Al6N3PAs2 (P3m1)

Al6N3PAs2 was modelled from In6N3PAs2 (P3m1; itself made from InAs by substitution) by rearranging the N and P atoms into a pattern of space group P3m1, then replacing In by Al.

Method
Structure relaxed by r2SCAN in the program VASP. Relaxed separately: PBEsol (VASP) and the machine-learned potential PET-OMAD-S.

Computing times, on virtual CPUs of a shared AMD EPYC server
Method | k-points | One run
r2SCAN (VASP) | 11×11×1 | not given
r2SCAN (GPAW) | 11×11×1 | 17 min on 8 CPUs
PBEsol (VASP) | 11×11×1 | not given
HSE06 (VASP) | 10×10×1 | not given
PET-OMAD-S | n/a | under 1 s on 1 CPU
One run is the wall time to compute the 24-atom cell from scratch, at fixed geometry with those k-points, plus any analysis of its bands, orbitals and charges, which differs between methods. HSE06 (VASP) takes its exact exchange from every second k-point along each axis.

The formation energy's elemental references include orthorhombic P. The density of states is a broadened average over interpolated bands, and can be 20% or more from the value at the Fermi level itself.

Properties
Property | r2SCAN | PBEsol | PET-OMAD-S
Formation energy (eV/atom) | −0.745 | −0.612 | −0.609
Volume per atom (Å³) | 15.58 | 15.56 | 15.54
Bulk modulus (GPa) | n/a | n/a | 104
Density of states within 0.4 eV of E_F (states/eV per atom) | 0.06 | 0.10 | n/a

It has no band gap in r2SCAN. It has none in HSE06 either.

Stability
At 0 K, PET-OMAD-S finds no imaginary vibration at the zone centre.

Structure
The crystal is trigonal (P3m1). Its primitive cell in extended XYZ format, in Å:
24
Lattice="3.5246 0 0 -1.7623 3.0524 0 0 0 34.7549" pbc="T T T"
N 1.762 1.017 4.692
N 1.762 1.017 22.174
N 1.762 1.017 10.569
N 1.762 1.017 16.465
N 1.762 1.017 0.159
N 0 2.035 2.442
P 1.762 1.017 28.524
P 0 2.035 19.301
As 0 2.035 7.556
As 0 2.035 25.077
As 0 2.035 13.466
As 0 2.035 31.922
Al 1.762 1.017 2.828
Al 1.762 1.017 20.281
Al 0 2.035 0.578
Al 0 2.035 16.939
Al 1.762 1.017 8.679
Al 1.762 1.017 26.168
Al 0 2.035 5.082
Al 0 2.035 22.636
Al 1.762 1.017 14.578
Al 1.762 1.017 33.018
Al 0 2.035 11.027
Al 0 2.035 29.489